Relaxed structures: NaBeP

Films of NaBeP with (100) faces were cut to different thicknesses. Each has the bulk's composition, and bare surfaces. Indices refer to the conventional cell of the ordered crystal (P4/nmm). The in-plane lattice was held at the bulk's, and all atoms relaxed.

NaBeP (P4/nmm), relaxed in PBEsol (GPAW):
{"group": "P4/nmm", "origin": 2, "cell": {"a": 3.749, "c": 6.669}, "sites": [["Be", "2a", 0.25, 0.75, 0], ["Na", "2c", 0.25, 0.25, 0.6475], ["P", "2c", 0.25, 0.25, 0.1884]]}

NaBeP (P4/nmm), relaxed in vdW-DF3-opt1 (Quantum ESPRESSO):
{"group": "P4/nmm", "origin": 2, "cell": {"a": 3.748, "c": 6.637}, "sites": [["Be", "2a", 0.25, 0.75, 0], ["Na", "2c", 0.25, 0.25, 0.6457], ["P", "2c", 0.25, 0.25, 0.1894]]}

NaBeP (P4/nmm), relaxed in r2SCAN+D4 (our DFT code):
{"group": "P4/nmm", "origin": 2, "cell": {"a": 3.751, "c": 6.634}, "sites": [["Be", "2a", 0.25, 0.75, 0], ["Na", "2c", 0.25, 0.25, 0.6476], ["P", "2c", 0.25, 0.25, 0.1891]]}

The (100) surface of NaBeP (P4/nmm), 5.6 Å film, relaxed in HSE06 (our DFT code):
9
Lattice="3.7509 0 0 0 6.6805 0 0 0 16.7406" pbc="T T F"
Na 0 4.315 6.298
P 0 1.085 6.404
Be 1.875 0.207 6.798
Na 1.875 2.437 8.37
P 1.875 5.317 8.37
Be 0 6.655 8.37
Be 1.875 0.207 9.943
P 0 1.085 10.337
Na 0 4.315 10.443

The (100) surface of NaBeP (P4/nmm), 5.6 Å film, relaxed in PBEsol (GPAW):
9
Lattice="3.7493 0 0 0 6.6689 0 0 0 16.7406" pbc="T T F"
Na 0 4.322 6.29
P 0 1.086 6.398
Be 1.875 0.199 6.797
Na 1.875 2.429 8.37
P 1.875 5.297 8.37
Be 0 6.639 8.37
Be 1.875 0.199 9.944
P 0 1.086 10.343
Na 0 4.322 10.45

The (100) surface of NaBeP (P4/nmm), 5.6 Å film, relaxed in r2SCAN (our DFT code):
9
Lattice="3.7606 0 0 0 6.6658 0 0 0 16.7406" pbc="T T F"
Na 0 4.321 6.289
P 0 1.081 6.403
Be 1.88 0.202 6.793
Na 1.88 2.429 8.37
P 1.88 5.296 8.37
Be 0 6.633 8.37
Be 1.88 0.202 9.948
P 0 1.081 10.337
Na 0 4.321 10.452

The (100) surface of NaBeP (P4/nmm), 5.6 Å film, relaxed in vdW-DF3-opt1 (Quantum ESPRESSO):
9
Lattice="3.7479 0 0 0 6.6369 0 0 0 16.7406" pbc="T T F"
Na 0 4.277 6.275
P 0 1.092 6.4
Be 1.874 0.202 6.786
Na 1.874 2.427 8.37
P 1.874 5.277 8.37
Be 0 6.608 8.37
Be 1.874 0.202 9.954
P 0 1.092 10.341
Na 0 4.277 10.466

The (100) surface of NaBeP (P4/nmm), 5.6 Å film, relaxed in r2SCAN+D4 (our DFT code):
9
Lattice="3.7513 0 0 0 6.634 0 0 0 16.7406" pbc="T T F"
Na 0 4.291 6.284
P 0 1.084 6.404
Be 1.876 0.202 6.793
Na 1.876 2.42 8.37
P 1.876 5.268 8.37
Be 0 6.602 8.37
Be 1.876 0.202 9.947
P 0 1.084 10.337
Na 0 4.291 10.457

The (100) surface of NaBeP (P4/nmm), 7.5 Å film, relaxed in HSE06 (our DFT code):
12
Lattice="3.7509 0 0 0 6.6805 0 0 0 18.6109" pbc="T T F"
Na 0 4.306 6.321
P 0 1.262 6.484
Be 1.875 0.317 6.793
Be 0 0.018 8.34
P 1.875 5.427 8.292
Na 1.875 2.443 8.409
Na 0 4.237 10.202
P 0 1.253 10.319
Be 1.875 6.663 10.271
Be 0 6.364 11.818
P 1.875 5.418 12.127
Na 1.875 2.375 12.29

The (100) surface of NaBeP (P4/nmm), 7.5 Å film, relaxed in PBEsol (GPAW):
12
Lattice="3.7493 0 0 0 6.6689 0 0 0 18.6109" pbc="T T F"
Na 0 4.325 6.32
P 0 1.263 6.482
Be 1.875 0.309 6.797
Be 0 0.018 8.346
P 1.875 5.408 8.305
Na 1.875 2.445 8.402
Na 0 4.224 10.209
P 0 1.261 10.305
Be 1.875 6.651 10.264
Be 0 6.36 11.814
P 1.875 5.406 12.129
Na 1.875 2.344 12.291

The (100) surface of NaBeP (P4/nmm), 7.5 Å film, relaxed in r2SCAN (our DFT code):
12
Lattice="3.7606 0 0 0 6.6658 0 0 0 18.6109" pbc="T T F"
Na 0 4.319 6.308
P 0 1.256 6.476
Be 1.88 0.31 6.787
Be 0 0.013 8.329
P 1.88 5.408 8.295
Na 1.88 2.437 8.405
Na 0 4.229 10.206
P 0 1.258 10.316
Be 1.88 6.653 10.282
Be 0 6.356 11.824
P 1.88 5.41 12.135
Na 1.88 2.347 12.302

The (100) surface of NaBeP (P4/nmm), 7.5 Å film, relaxed in vdW-DF3-opt1 (Quantum ESPRESSO):
12
Lattice="3.7479 0 0 0 6.6369 0 0 0 18.6109" pbc="T T F"
Na 0 4.294 6.297
P 0 1.252 6.478
Be 1.874 0.3 6.789
Be 0 0.011 8.345
P 1.874 5.375 8.305
Na 1.874 2.439 8.399
Na 0 4.198 10.212
P 0 1.262 10.306
Be 1.874 6.626 10.266
Be 0 6.337 11.822
P 1.874 5.385 12.133
Na 1.874 2.343 12.313

The (100) surface of NaBeP (P4/nmm), 7.5 Å film, relaxed in r2SCAN+D4 (our DFT code):
12
Lattice="3.7513 0 0 0 6.634 0 0 0 18.6109" pbc="T T F"
Na 0 4.29 6.302
P 0 1.255 6.478
Be 1.876 0.31 6.786
Be 0 0.013 8.336
P 1.876 5.377 8.295
Na 1.876 2.429 8.408
Na 0 4.205 10.203
P 0 1.257 10.315
Be 1.876 6.621 10.275
Be 0 6.324 11.825
P 1.876 5.379 12.133
Na 1.876 2.344 12.309

The (100) surface of NaBeP (P4/nmm), 9.4 Å film, relaxed in HSE06 (our DFT code):
15
Lattice="3.7509 0 0 0 6.6805 0 0 0 20.4812" pbc="T T F"
Na 0 4.273 6.304
P 0 1.16 6.446
Be 1.875 0.237 6.798
P 1.875 5.357 8.319
Be 0 6.656 8.343
Na 1.875 2.408 8.369
P 0 1.181 10.241
Na 0 4.327 10.241
Be 1.875 6.655 10.241
Na 1.875 2.408 12.113
Be 0 6.656 12.139
P 1.875 5.357 12.162
Be 1.875 0.237 13.683
P 0 1.16 14.035
Na 0 4.273 14.177

The (100) surface of NaBeP (P4/nmm), 9.4 Å film, relaxed in PBEsol (GPAW):
15
Lattice="3.7493 0 0 0 6.6689 0 0 0 20.4812" pbc="T T F"
Na 0 4.286 6.302
P 0 1.164 6.446
Be 1.875 0.23 6.8
P 1.875 5.338 8.327
Be 0 6.641 8.346
Na 1.875 2.403 8.369
P 0 1.184 10.241
Na 0 4.307 10.241
Be 1.875 6.639 10.241
Na 1.875 2.403 12.112
Be 0 6.641 12.135
P 1.875 5.338 12.154
Be 1.875 0.23 13.681
P 0 1.164 14.035
Na 0 4.286 14.18

The (100) surface of NaBeP (P4/nmm), 9.4 Å film, relaxed in r2SCAN (our DFT code):
15
Lattice="3.7606 0 0 0 6.6658 0 0 0 20.4812" pbc="T T F"
Na 0 4.286 6.29
P 0 1.156 6.439
Be 1.88 0.231 6.788
P 1.88 5.337 8.316
Be 0 6.638 8.335
Na 1.88 2.4 8.365
P 0 1.181 10.241
Na 0 4.316 10.241
Be 1.88 6.639 10.241
Na 1.88 2.4 12.116
Be 0 6.638 12.146
P 1.88 5.337 12.165
Be 1.88 0.231 13.693
P 0 1.156 14.042
Na 0 4.286 14.191

The (100) surface of NaBeP (P4/nmm), 9.4 Å film, relaxed in vdW-DF3-opt1 (Quantum ESPRESSO):
15
Lattice="3.7479 0 0 0 6.6369 0 0 0 20.4812" pbc="T T F"
Na 0 4.256 6.278
P 0 1.16 6.444
Be 1.874 0.226 6.792
P 1.874 5.31 8.326
Be 0 6.609 8.348
Na 1.874 2.401 8.364
P 0 1.191 10.241
Na 0 4.274 10.241
Be 1.874 6.614 10.241
Na 1.874 2.401 12.117
Be 0 6.609 12.133
P 1.874 5.31 12.155
Be 1.874 0.226 13.689
P 0 1.16 14.037
Na 0 4.256 14.203

The (100) surface of NaBeP (P4/nmm), 9.4 Å film, relaxed in r2SCAN+D4 (our DFT code):
15
Lattice="3.7513 0 0 0 6.634 0 0 0 20.4812" pbc="T T F"
Na 0 4.265 6.287
P 0 1.154 6.443
Be 1.876 0.229 6.793
P 1.876 5.307 8.321
Be 0 6.606 8.339
Na 1.876 2.39 8.368
P 0 1.183 10.241
Na 0 4.288 10.241
Be 1.876 6.608 10.241
Na 1.876 2.39 12.114
Be 0 6.606 12.142
P 1.876 5.307 12.16
Be 1.876 0.229 13.688
P 0 1.154 14.038
Na 0 4.265 14.194

The (100) surface of NaBeP (P4/nmm), 11.2 Å film, relaxed in HSE06 (our DFT code):
18
Lattice="3.7509 0 0 0 6.6805 0 0 0 22.3515" pbc="T T F"
Na 0 4.329 6.305
P 0 1.242 6.474
Be 1.875 0.306 6.8
P 1.875 5.419 8.302
Be 0 0.032 8.354
Na 1.875 2.47 8.381
Be 1.875 0.018 10.239
Na 0 4.352 10.216
P 0 1.251 10.264
Na 1.875 2.329 12.136
P 1.875 5.43 12.087
Be 0 6.662 12.112
P 0 1.262 14.05
Na 0 4.21 13.971
Be 1.875 6.648 13.997
Be 0 6.375 15.551
P 1.875 5.439 15.878
Na 1.875 2.351 16.046

The (100) surface of NaBeP (P4/nmm), 11.2 Å film, relaxed in PBEsol (GPAW):
18
Lattice="3.7493 0 0 0 6.6689 0 0 0 22.3515" pbc="T T F"
Na 0 4.344 6.304
P 0 1.243 6.475
Be 1.875 0.297 6.805
P 1.875 5.398 8.313
Be 0 0.028 8.359
Na 1.875 2.467 8.379
Be 1.875 0.017 10.238
Na 0 4.338 10.222
P 0 1.254 10.261
Na 1.875 2.331 12.13
P 1.875 5.414 12.09
Be 0 6.652 12.113
P 0 1.271 14.038
Na 0 4.202 13.972
Be 1.875 6.641 13.992
Be 0 6.372 15.546
P 1.875 5.426 15.876
Na 1.875 2.325 16.047

The (100) surface of NaBeP (P4/nmm), 11.2 Å film, relaxed in r2SCAN (our DFT code):
18
Lattice="3.7606 0 0 0 6.6658 0 0 0 22.3515" pbc="T T F"
Na 0 4.343 6.289
P 0 1.236 6.462
Be 1.88 0.3 6.788
Be 0 0.029 8.342
P 1.88 5.399 8.298
Na 1.88 2.462 8.373
Be 1.88 0.018 10.241
Na 0 4.343 10.215
P 0 1.252 10.258
Na 1.88 2.323 12.136
P 1.88 5.414 12.093
Be 0 6.648 12.111
Na 0 4.204 13.979
Be 1.88 6.637 14.01
P 0 1.267 14.053
Be 0 6.366 15.563
P 1.88 5.43 15.889
Na 1.88 2.323 16.063

The (100) surface of NaBeP (P4/nmm), 11.2 Å film, relaxed in vdW-DF3-opt1 (Quantum ESPRESSO):
18
Lattice="3.7479 0 0 0 6.6369 0 0 0 22.3515" pbc="T T F"
Na 0 4.311 6.28
P 0 1.233 6.471
Be 1.874 0.288 6.796
P 1.874 5.366 8.312
Be 0 0.023 8.36
Na 1.874 2.459 8.373
Be 1.874 0.018 10.241
Na 0 4.302 10.219
P 0 1.255 10.26
Na 1.874 2.335 12.133
P 1.874 5.382 12.091
Be 0 6.619 12.11
P 0 1.271 14.04
Na 0 4.178 13.978
Be 1.874 6.614 13.992
Be 0 6.349 15.556
P 1.874 5.404 15.88
Na 1.874 2.326 16.072

The (100) surface of NaBeP (P4/nmm), 11.2 Å film, relaxed in r2SCAN+D4 (our DFT code):
18
Lattice="3.7513 0 0 0 6.634 0 0 0 22.3515" pbc="T T F"
Na 0 4.324 6.288
P 0 1.233 6.468
Be 1.876 0.296 6.795
Be 0 0.027 8.348
P 1.876 5.368 8.306
Na 1.876 2.452 8.376
Be 1.876 0.018 10.243
Na 0 4.316 10.218
P 0 1.252 10.26
Na 1.876 2.318 12.134
P 1.876 5.381 12.092
Be 0 6.616 12.109
P 0 1.266 14.046
Na 0 4.182 13.975
Be 1.876 6.607 14.003
Be 0 6.338 15.556
P 1.876 5.401 15.884
Na 1.876 2.31 16.064
